Relaxed structures: Ga2AsSb

One point defect at a time was put into Ga2AsSb: Ga-on-As antisite; Ga interstitial; Cu interstitial. The perfect cell has 36 atoms. Its lattice was held, and the atoms relaxed.

Ga2AsSb (P3m1), relaxed in r2SCAN (VASP):
{"group": "P3m1", "cell": {"a": 4.164, "c": 6.879}, "sites": [["As", "1b", "1/3", "2/3", 0.6262], ["Ga", "1b", "1/3", "2/3", 0.9849], ["Ga", "1c", "2/3", "1/3", 0.514], ["Sb", "1c", "2/3", "1/3", 0.1269]]}

Ga2AsSb (P3m1), relaxed in PBEsol (GPAW):
{"group": "P3m1", "cell": {"a": 4.162, "c": 6.868}, "sites": [["As", "1b", "1/3", "2/3", 0.6254], ["Ga", "1b", "1/3", "2/3", 0.9857], ["Ga", "1c", "2/3", "1/3", 0.5135], ["Sb", "1c", "2/3", "1/3", 0.1273]]}

A neutral Ga-on-As antisite in Ga2AsSb (P3m1), 36-atom cell, relaxed in r2SCAN (VASP):
{"group": "R3m", "cell": {"a": 12.493, "c": 20.637}, "sites": [["As", "3a", 0, 0, 0.3465], ["As", "3a", 0, 0, 0.6805], ["As", "18c", 0.0006, 0.3346, 0.3475], ["Ga", "3a", 0, 0, 0.0144], ["Ga", "3a", 0, 0, 0.227], ["Ga", "3a", 0, 0, 0.5613], ["Ga", "3a", 0, 0, 0.8976], ["Ga", "9b", 0.2172, 0.1086, 0.0495], ["Ga", "9b", 0.2214, 0.4428, 0.3832], ["Ga", "9b", 0.222, 0.4439, 0.0499], ["Ga", "18c", 0.0008, 0.3339, 0.5621], ["Sb", "9b", 0.2207, 0.1103, 0.8452], ["Sb", "9b", 0.221, 0.4421, 0.8458], ["Sb", "9b", 0.222, 0.4441, 0.1795]]}

A neutral Ga-on-As antisite in Ga2AsSb (P3m1), 36-atom cell, relaxed in PBEsol (GPAW):
{"group": "R3m", "cell": {"a": 12.486, "c": 20.604}, "sites": [["As", "3a", 0, 0, 0.3466], ["As", "3a", 0, 0, 0.6808], ["As", "18c", 0.0004, 0.3346, 0.3478], ["Ga", "3a", 0, 0, 0.0151], ["Ga", "3a", 0, 0, 0.2266], ["Ga", "3a", 0, 0, 0.5609], ["Ga", "3a", 0, 0, 0.8977], ["Ga", "9b", 0.2177, 0.1088, 0.0498], ["Ga", "9b", 0.2214, 0.4429, 0.3833], ["Ga", "9b", 0.222, 0.444, 0.0499], ["Ga", "18c", 0.001, 0.3338, 0.5617], ["Sb", "9b", 0.2204, 0.1102, 0.845], ["Sb", "9b", 0.221, 0.442, 0.8458], ["Sb", "9b", 0.2221, 0.4441, 0.1792]]}

A neutral Ga interstitial in Ga2AsSb (P3m1), 36-atom cell, relaxed in r2SCAN (VASP):
{"group": "R3m", "cell": {"a": 12.493, "c": 20.637}, "sites": [["As", "9b", 0.2156, 0.1078, 0.4564], ["As", "9b", 0.2207, 0.4414, 0.7923], ["As", "9b", 0.2215, 0.1107, 0.7931], ["Ga", "3a", 0, 0, 0.2166], ["Ga", "9b", 0.1005, 0.5503, 0.8257], ["Ga", "9b", 0.1104, 0.2209, 0.8299], ["Ga", "9b", 0.1107, 0.5554, 0.1619], ["Ga", "9b", 0.2155, 0.1078, 0.6745], ["Ga", "9b", 0.2217, 0.1108, 0.3373], ["Ga", "9b", 0.2221, 0.111, 0.0061], ["Sb", "9b", 0.104, 0.552, 0.9577], ["Sb", "9b", 0.1102, 0.5551, 0.291], ["Sb", "9b", 0.1108, 0.2217, 0.9587]]}

A neutral Ga interstitial in Ga2AsSb (P3m1), 36-atom cell, relaxed in PBEsol (GPAW):
{"group": "R3m", "cell": {"a": 12.486, "c": 20.604}, "sites": [["As", "9b", 0.2146, 0.1073, 0.4558], ["As", "9b", 0.2213, 0.1107, 0.7936], ["As", "9b", 0.2213, 0.4426, 0.7933], ["Ga", "3a", 0, 0, 0.2186], ["Ga", "9b", 0.0996, 0.5498, 0.8256], ["Ga", "9b", 0.1106, 0.5553, 0.1618], ["Ga", "9b", 0.1107, 0.2213, 0.8303], ["Ga", "9b", 0.2141, 0.107, 0.6745], ["Ga", "9b", 0.2212, 0.1106, 0.336], ["Ga", "9b", 0.2221, 0.111, 0.0064], ["Sb", "9b", 0.1026, 0.5513, 0.9572], ["Sb", "9b", 0.1097, 0.5549, 0.2907], ["Sb", "9b", 0.1106, 0.2213, 0.9588]]}

A neutral Cu interstitial in Ga2AsSb (P3m1), 36-atom cell, relaxed in r2SCAN (VASP):
{"group": "R3m", "cell": {"a": 12.493, "c": 20.637}, "sites": [["As", "9b", 0.2219, 0.1109, 0.127], ["As", "9b", 0.2221, 0.1111, 0.46], ["As", "9b", 0.2222, 0.4444, 0.4621], ["Cu", "3a", 0, 0, 0.3238], ["Ga", "9b", 0.1102, 0.5551, 0.4971], ["Ga", "9b", 0.1104, 0.2207, 0.4967], ["Ga", "9b", 0.1109, 0.5555, 0.8288], ["Ga", "9b", 0.2163, 0.1082, 0.6771], ["Ga", "9b", 0.2198, 0.4396, 0.0077], ["Ga", "9b", 0.2218, 0.4437, 0.6745], ["Sb", "9b", 0.1024, 0.5512, 0.9575], ["Sb", "9b", 0.11, 0.2201, 0.9593], ["Sb", "9b", 0.111, 0.5555, 0.2929]]}

A neutral Cu interstitial in Ga2AsSb (P3m1), 36-atom cell, relaxed in PBEsol (GPAW):
{"group": "R3m", "cell": {"a": 12.486, "c": 20.604}, "sites": [["As", "9b", 0.2219, 0.1109, 0.794], ["As", "9b", 0.2221, 0.1111, 0.1267], ["As", "9b", 0.2222, 0.4443, 0.1293], ["Cu", "3a", 0, 0, 0.9897], ["Ga", "9b", 0.1101, 0.555, 0.1639], ["Ga", "9b", 0.1103, 0.2205, 0.1634], ["Ga", "9b", 0.1108, 0.5554, 0.4958], ["Ga", "9b", 0.2158, 0.1079, 0.3436], ["Ga", "9b", 0.2194, 0.4389, 0.6738], ["Ga", "9b", 0.2217, 0.4434, 0.341], ["Sb", "9b", 0.1022, 0.5511, 0.6243], ["Sb", "9b", 0.1097, 0.2194, 0.6258], ["Sb", "9b", 0.1111, 0.5555, 0.9593]]}
